Zr3B2 (P4/mbm)

This crystal was built from Ta3B2 (P4/mbm) by replacing Ta by Zr.

How was it computed?
Our DFT code relaxed the cell in r2SCAN, with our DFT code's soft PAW datasets, plane waves to 500 eV, Gaussian smearing of 0.1 eV. A copy was also relaxed with the hybrid HSE06 (our DFT code), PBEsol (our DFT code) and the machine-learned potential PET-OMat-S.

Computing times, on virtual CPUs of a shared AMD EPYC server
Method | k-points | One run
r2SCAN (our DFT code) | 6×6×10 | 59 s on 1 CPU
PBEsol (our DFT code) | 6×6×10 | 46 s on 1 CPU
r2SCAN+SOC (our DFT code) | 6×6×10 | 61 s on 2 CPUs
OFR2 (VASP) | 6×6×10 | not given
HSE06 (our DFT code) | 6×6×10 | 51 s on 8 CPUs
PET-OMat-S | n/a | under 1 s on 1 CPU
One run is the wall time to compute the 10-atom cell from scratch, at fixed geometry with those k-points, plus any analysis of its bands, orbitals and charges, which differs between methods.

HSE06 tends to make a metal's bands too wide and its moments too large, so a GGA is often nearer to measurement. The density of states is a broadened average over interpolated bands, and can be 20% or more from the value at the Fermi level itself.

Where are the atoms?
{"space_group": "P4/mbm (No. 127)", "abc_angstrom": [6.526, 6.526, 3.565], "angles": [90, 90, 90], "sites": [["B", "4g", 0.0959, 0.4041, 0], ["Zr", "2a", 0, 0, 0], ["Zr", "4h", 0.3223, 0.1777, 0.5]]}

What does the calculation predict?
Property | Method and value
Formation energy (eV/atom) | r2SCAN gives −0.489, HSE06 gives −0.475, PBEsol gives −0.502, PET-OMat-S gives −0.445
Volume per atom (Å³) | r2SCAN gives 15.18, HSE06 gives 15.07, PBEsol gives 14.70, PET-OMat-S gives 15.16
Bulk modulus (GPa) | r2SCAN gives 149, HSE06 gives 154, PBEsol gives 155, PET-OMat-S gives 136
Density of states at E_F (states/eV per atom) | r2SCAN gives 1.01, HSE06 gives 0.80, PBEsol gives 1.00
Shear modulus (GPa) | r2SCAN gives 77, HSE06 gives 81, PBEsol gives 80, PET-OMat-S gives 64
Debye temperature from elasticity (K) | r2SCAN gives 462, HSE06 gives 475, PBEsol gives 470, PET-OMat-S gives 421
Highest phonon at Γ (cm⁻¹) | HSE06 gives 680, PBEsol gives 691, PET-OMat-S gives 637

It has no band gap in r2SCAN, and the states at the Fermi level are mainly Zr d. It has none in HSE06 either.

What is known of its stability?
At 0 K, PBEsol finds no imaginary vibration at the zone centre.